IrIn6Se2S (P1)

The starting structure is a calculated one from the Alexandria database (agm004972127).

Method
Our DFT code relaxed the cell in PBEsol, with our DFT code's soft PAW datasets, plane waves to 420 eV, Gaussian smearing of 0.1 eV. That geometry also served for the hybrid HSE06 (our DFT code). A copy was also relaxed with the machine-learned potential SevenNet-l3i5 and r2SCAN (our DFT code).

Computing times, on virtual CPUs of a shared AMD EPYC server
Method | k-points | One run
PBEsol (our DFT code) | 6×6×5 | 93 s on 2 CPUs
mBEEF (VASP) | 6×6×5 | not given
r2SCAN (our DFT code) | 6×6×5 | 56 s on 4 CPUs
HSE06 (our DFT code) | 6×6×5 | 6 min on 8 CPUs
SevenNet-l3i5 | n/a | under 1 s on 1 CPU
One run is the wall time to compute the 10-atom cell from scratch, at fixed geometry with those k-points, plus any analysis of its bands, orbitals and charges, which differs between methods.

The formation energy's elemental references include the S8 molecule. HSE06 tends to make a metal's bands too wide and its moments too large, so a GGA is often nearer to measurement. The density of states is a broadened average over interpolated bands, and can be 20% or more from the value at the Fermi level itself.

Structure
data_IrIn6Se2S
_symmetry_space_group_name_H-M 'P1'
_symmetry_Int_Tables_number 1
_cell_length_a 6.479
_cell_length_b 6.721
_cell_length_c 7.655
_cell_angle_alpha 105.23
_cell_angle_beta 98.37
_cell_angle_gamma 118.59
loop_
_atom_site_label
_atom_site_fract_x
_atom_site_fract_y
_atom_site_fract_z
S1 0.163 0.7931 0.5656
Se1 0.4779 0.4317 0.5499
Se2 0.9053 0.2249 0.7459
In1 0.0009 0.9932 0.9906
In2 0.0129 0.3425 0.4264
In3 0.3703 0.9775 0.328
In4 0.4191 0.4685 0.9203
In5 0.4991 0.0749 0.93
In6 0.7647 0.7917 0.4378
Ir1 0.6678 0.9207 0.1582

Properties
Property | Method and value
Formation energy (eV/atom) | PBEsol gives −0.257, SevenNet-l3i5 gives −0.339, r2SCAN gives −0.415
Bulk modulus (GPa) | PBEsol gives 36, SevenNet-l3i5 gives 29, r2SCAN gives 30
Density of states within 0.4 eV of E_F (states/eV per atom) | PBEsol gives 0.24, r2SCAN gives 0.22, HSE06 gives 0.18
Shear modulus (GPa) | PBEsol gives 13, SevenNet-l3i5 gives 9, r2SCAN gives 14

Stability
At 0 K, PBEsol finds no imaginary vibration at the zone centre.